Relaxed structures: ScPb2TaO6

In ScPb2TaO6, every Sc atom was replaced by Al, Y or Bi. Each began in the structure of ScPb2TaO6, and the atoms and the lattice relaxed within its symmetry.

YPb2TaO6 (Pmm2), unstable to distortion according to a learned potential, relaxed in PBE (VASP):
{"group": "Pmm2", "cell": {"a": 3.994, "b": 8.041, "c": 5.125}, "sites": [["O", "1a", 0, 0, 0.5508], ["O", "1b", 0, 0.5, 0.4872], ["O", "1c", 0.5, 0, 0.9768], ["O", "1d", 0.5, 0.5, 0.0557], ["O", "2h", 0.5, 0.269, 0.5347], ["Pb", "2g", 0, 0.2266, 0.8388], ["Ta", "1d", 0.5, 0.5, 0.4094], ["Y", "1c", 0.5, 0, 0.3927]]}

AlPb2TaO6 (Pmm2), held on the lattice of ScPb2TaO6, relaxed in r2SCAN (VASP):
{"group": "Pmm2", "cell": {"a": 4.024, "b": 8.14, "c": 4.217}, "sites": [["Al", "1c", 0.5, 0, 0.428], ["O", "1a", 0, 0, 0.4969], ["O", "1b", 0, 0.5, 0.4998], ["O", "1c", 0.5, 0, 0.9923], ["O", "1d", 0.5, 0.5, 0.9996], ["O", "2h", 0.5, 0.2507, 0.4967], ["Pb", "2g", 0, 0.2149, 0.8858], ["Ta", "1d", 0.5, 0.5, 0.438]]}

AlPb2TaO6 (Pmm2), held on the lattice of ScPb2TaO6, relaxed in PBE (VASP):
{"group": "Pmm2", "cell": {"a": 4.046, "b": 8.197, "c": 4.28}, "sites": [["Al", "1c", 0.5, 0, 0.4247], ["O", "1a", 0, 0, 0.4971], ["O", "1b", 0, 0.5, 0.5007], ["O", "1c", 0.5, 0, 0.9952], ["O", "1d", 0.5, 0.5, 0.0044], ["O", "2h", 0.5, 0.2515, 0.4979], ["Pb", "2g", 0, 0.2151, 0.8824], ["Ta", "1d", 0.5, 0.5, 0.437]]}
